Relaxed structures: CdSn2CuO4

Hydrostatic pressure was applied to CdSn2CuO4. The atoms and the lattice relaxed at each pressure.

CdSn2CuO4 (P4mm), at 1 GPa, relaxed in rev-vdW-DF2 (VASP):
{"group": "P4mm", "cell": {"a": 3.881, "c": 8.405}, "sites": [["Cd", "1b", 0.5, 0.5, 0.4054], ["Cu", "1a", 0, 0, 0.5667], ["O", "2c", 0, 0.5, 0.5346], ["O", "2c", 0, 0.5, 0.9953], ["Sn", "1a", 0, 0, 0.1228], ["Sn", "1b", 0.5, 0.5, 0.8454]]}

CdSn2CuO4 (P4mm), at 2 GPa, relaxed in rev-vdW-DF2 (VASP):
{"group": "P4mm", "cell": {"a": 3.869, "c": 8.247}, "sites": [["Cd", "1b", 0.5, 0.5, 0.4012], ["Cu", "1a", 0, 0, 0.5678], ["O", "2c", 0, 0.5, 0.5347], ["O", "2c", 0, 0.5, 0.9965], ["Sn", "1a", 0, 0, 0.1257], ["Sn", "1b", 0.5, 0.5, 0.843]]}

CdSn2CuO4 (P4mm), at 3 GPa, relaxed in rev-vdW-DF2 (VASP):
{"group": "P4mm", "cell": {"a": 3.86, "c": 8.107}, "sites": [["Cd", "1b", 0.5, 0.5, 0.3977], ["Cu", "1a", 0, 0, 0.5691], ["O", "2c", 0, 0.5, 0.5351], ["O", "2c", 0, 0.5, 0.9973], ["Sn", "1a", 0, 0, 0.1281], ["Sn", "1b", 0.5, 0.5, 0.8405]]}
